Relaxed structures: Pt3PdNi2Si6

In Pt3PdNi2Si6, a fraction x of the Ni atoms was replaced by Co. Every composition used one cell of 12 atoms with 2 of these sites, and the atoms and the lattice relaxed.

Pt3PdNi2Si6 (Pmm2), relaxed in PBEsol (our DFT code):
{"group": "Pmm2", "cell": {"a": 3.274, "b": 10.01, "c": 4.884}, "sites": [["Ni", "2g", 0, 0.3391, 0.6744], ["Pd", "1a", 0, 0, 0.6711], ["Pt", "1d", 0.5, 0.5, 0.3395], ["Pt", "2h", 0.5, 0.1744, 0.3365], ["Si", "1a", 0, 0, 0.1628], ["Si", "1d", 0.5, 0.5, 0.8358], ["Si", "2g", 0, 0.3364, 0.1486], ["Si", "2h", 0.5, 0.1794, 0.8359]]}

Pt3PdNi2Si6 (Pmm2), relaxed in SOGGA (VASP):
{"group": "Pmm2", "cell": {"a": 3.244, "b": 9.969, "c": 4.885}, "sites": [["Ni", "2g", 0, 0.339, 0.6725], ["Pd", "1a", 0, 0, 0.6699], ["Pt", "1d", 0.5, 0.5, 0.3414], ["Pt", "2h", 0.5, 0.1745, 0.3382], ["Si", "1a", 0, 0, 0.1611], ["Si", "1d", 0.5, 0.5, 0.8376], ["Si", "2g", 0, 0.3366, 0.1463], ["Si", "2h", 0.5, 0.179, 0.8379]]}

Pt3PdNi2Si6 (Pmm2), relaxed in HSE06 (our DFT code):
{"group": "Pmm2", "cell": {"a": 3.279, "b": 10.036, "c": 4.872}, "sites": [["Ni", "2g", 0, 0.3389, 0.674], ["Pd", "1a", 0, 0, 0.6702], ["Pt", "1d", 0.5, 0.5, 0.3398], ["Pt", "2h", 0.5, 0.1746, 0.3368], ["Si", "1a", 0, 0, 0.1622], ["Si", "1d", 0.5, 0.5, 0.8359], ["Si", "2g", 0, 0.3364, 0.1486], ["Si", "2h", 0.5, 0.1794, 0.8366]]}

Pt3PdNi2Si6 (Pmm2), relaxed in HISS (our DFT code):
{"group": "Pmm2", "cell": {"a": 3.259, "b": 9.989, "c": 4.85}, "sites": [["Ni", "2g", 0, 0.3391, 0.6735], ["Pd", "1a", 0, 0, 0.6693], ["Pt", "1d", 0.5, 0.5, 0.3408], ["Pt", "2h", 0.5, 0.175, 0.3375], ["Si", "1a", 0, 0, 0.1611], ["Si", "1d", 0.5, 0.5, 0.8369], ["Si", "2g", 0, 0.3366, 0.1473], ["Si", "2h", 0.5, 0.18, 0.8377]]}

Pt3PdCoNiSi6 (Pm), relaxed in PBEsol (our DFT code):
{"group": "Pm", "cell": {"a": 4.893, "b": 3.314, "c": 9.79, "beta": 90.07}, "sites": [["Co", "1a", 0.6788, 0, 0.3397], ["Ni", "1a", 0.6773, 0, 0.6602], ["Pd", "1a", 0.6725, 0, 0.9996], ["Pt", "1b", 0.3339, 0.5, 0.1722], ["Pt", "1b", 0.337, 0.5, 0.8247], ["Pt", "1b", 0.3376, 0.5, 0.5033], ["Si", "1a", 0.1459, 0, 0.6634], ["Si", "1a", 0.151, 0, 0.3365], ["Si", "1a", 0.161, 0, 0.0004], ["Si", "1b", 0.8343, 0.5, 0.1883], ["Si", "1b", 0.8346, 0.5, 0.4909], ["Si", "1b", 0.8362, 0.5, 0.8206]]}

Pt3PdCoNiSi6 (Pm), relaxed in SOGGA (VASP):
{"group": "Pm", "cell": {"a": 4.892, "b": 3.296, "c": 9.723, "beta": 90.06}, "sites": [["Co", "1a", 0.6775, 0, 0.3396], ["Ni", "1a", 0.6754, 0, 0.6602], ["Pd", "1a", 0.6713, 0, 0.9998], ["Pt", "1b", 0.3354, 0.5, 0.1725], ["Pt", "1b", 0.3386, 0.5, 0.8246], ["Pt", "1b", 0.339, 0.5, 0.5031], ["Si", "1a", 0.144, 0, 0.6632], ["Si", "1a", 0.1493, 0, 0.3367], ["Si", "1a", 0.1594, 0, 0.0004], ["Si", "1b", 0.8359, 0.5, 0.4914], ["Si", "1b", 0.8361, 0.5, 0.1875], ["Si", "1b", 0.838, 0.5, 0.8209]]}

Pt3PdCoNiSi6 (Pm), relaxed in HSE06 (our DFT code):
{"group": "Pm", "cell": {"a": 4.881, "b": 3.311, "c": 9.812, "beta": 90.08}, "sites": [["Co", "1a", 0.6792, 0, 0.3392], ["Ni", "1a", 0.6775, 0, 0.6615], ["Pd", "1a", 0.6718, 0, 0.9992], ["Pt", "1b", 0.3346, 0.5, 0.1727], ["Pt", "1b", 0.3365, 0.5, 0.8247], ["Pt", "1b", 0.3386, 0.5, 0.5029], ["Si", "1a", 0.1456, 0, 0.6632], ["Si", "1a", 0.1496, 0, 0.3364], ["Si", "1a", 0.1601, 0, 0.0008], ["Si", "1b", 0.8348, 0.5, 0.4891], ["Si", "1b", 0.835, 0.5, 0.1897], ["Si", "1b", 0.8367, 0.5, 0.8205]]}

Pt3PdCoNiSi6 (Pm), relaxed in HISS (our DFT code):
{"group": "Pm", "cell": {"a": 4.861, "b": 3.29, "c": 9.77, "beta": 90.08}, "sites": [["Co", "1a", 0.6791, 0, 0.3393], ["Ni", "1a", 0.6769, 0, 0.6616], ["Pd", "1a", 0.671, 0, 0.9992], ["Pt", "1b", 0.3355, 0.5, 0.1733], ["Pt", "1b", 0.3373, 0.5, 0.8243], ["Pt", "1b", 0.3393, 0.5, 0.5028], ["Si", "1a", 0.1442, 0, 0.663], ["Si", "1a", 0.1479, 0, 0.3366], ["Si", "1a", 0.1594, 0, 0.0008], ["Si", "1b", 0.8353, 0.5, 0.4886], ["Si", "1b", 0.8359, 0.5, 0.1906], ["Si", "1b", 0.838, 0.5, 0.8199]]}

Pt3PdCo2Si6 (Pmm2), relaxed in PBEsol (our DFT code):
{"group": "Pmm2", "cell": {"a": 3.282, "b": 9.745, "c": 4.939}, "sites": [["Co", "2g", 0, 0.3446, 0.6848], ["Pd", "1a", 0, 0, 0.6741], ["Pt", "1d", 0.5, 0.5, 0.3364], ["Pt", "2h", 0.5, 0.1743, 0.3328], ["Si", "1a", 0, 0, 0.1591], ["Si", "1d", 0.5, 0.5, 0.8372], ["Si", "2g", 0, 0.338, 0.1462], ["Si", "2h", 0.5, 0.189, 0.8328]]}

Pt3PdCo2Si6 (Pmm2), relaxed in SOGGA (VASP):
{"group": "Pmm2", "cell": {"a": 3.269, "b": 9.675, "c": 4.936}, "sites": [["Co", "2g", 0, 0.3444, 0.683], ["Pd", "1a", 0, 0, 0.6727], ["Pt", "1d", 0.5, 0.5, 0.3379], ["Pt", "2h", 0.5, 0.1745, 0.3344], ["Si", "1a", 0, 0, 0.1575], ["Si", "1d", 0.5, 0.5, 0.8383], ["Si", "2g", 0, 0.3381, 0.1448], ["Si", "2h", 0.5, 0.1882, 0.8347]]}

Pt3PdCo2Si6 (Pmm2), relaxed in HISS (our DFT code):
{"group": "Pmm2", "cell": {"a": 3.24, "b": 9.718, "c": 4.923}, "sites": [["Co", "2g", 0, 0.3413, 0.6869], ["Pd", "1a", 0, 0, 0.6741], ["Pt", "1d", 0.5, 0.5, 0.3391], ["Pt", "2h", 0.5, 0.1769, 0.3335], ["Si", "1a", 0, 0, 0.1593], ["Si", "1d", 0.5, 0.5, 0.836], ["Si", "2g", 0, 0.3394, 0.1401], ["Si", "2h", 0.5, 0.1919, 0.8352]]}
